Relaxed structures: PbTiO3

In strained PbTiO3, one Ti atom in 8 was replaced by Al, Nb or Sb. All runs used one cell of 40 atoms, in which the atoms and the lattice normal to the strained plane relaxed.

Nb substituting for Ti in PbTiO3 (P4mm), under +2% of biaxial strain in the (001) plane, 1 in 8, spin-polarized, relaxed in PBEsol:
{"group": "I4mm", "cell": {"a": 11.178, "c": 8.081}, "sites": [["Nb", "2a", 0, 0, 0.7212], ["O", "2a", 0, 0, 0.4915], ["O", "2a", 0, 0, 0.9922], ["O", "4b", 0, 0.5, 0.4933], ["O", "8c", 0.1247, 0.1247, 0.2488], ["O", "8c", 0.1256, 0.1256, 0.7502], ["O", "8c", 0.2498, 0.2498, 0.9948], ["O", "16e", 0.1245, 0.3749, 0.2493], ["Pb", "8d", 0, 0.2522, 0.4423], ["Pb", "8d", 0, 0.2567, 0.9489], ["Ti", "2a", 0, 0, 0.2152], ["Ti", "4b", 0, 0.5, 0.2165], ["Ti", "8c", 0.2484, 0.2484, 0.2163]]}

Sb substituting for Ti in PbTiO3 (P4mm), under +2% of biaxial strain in the (001) plane, 1 in 8, spin-polarized, relaxed in PBEsol:
{"group": "I4mm", "cell": {"a": 11.178, "c": 8.033}, "sites": [["O", "2a", 0, 0, 0.488], ["O", "2a", 0, 0, 0.9891], ["O", "4b", 0, 0.5, 0.4921], ["O", "8c", 0.1251, 0.1251, 0.2439], ["O", "8c", 0.1251, 0.1251, 0.7529], ["O", "8c", 0.2488, 0.2488, 0.4927], ["O", "16e", 0.1246, 0.3747, 0.2483], ["Pb", "8d", 0, 0.2505, 0.4459], ["Pb", "8d", 0, 0.2588, 0.9502], ["Sb", "2a", 0, 0, 0.7312], ["Ti", "2a", 0, 0, 0.2182], ["Ti", "4b", 0, 0.5, 0.2174], ["Ti", "8c", 0.2467, 0.2467, 0.2162]]}
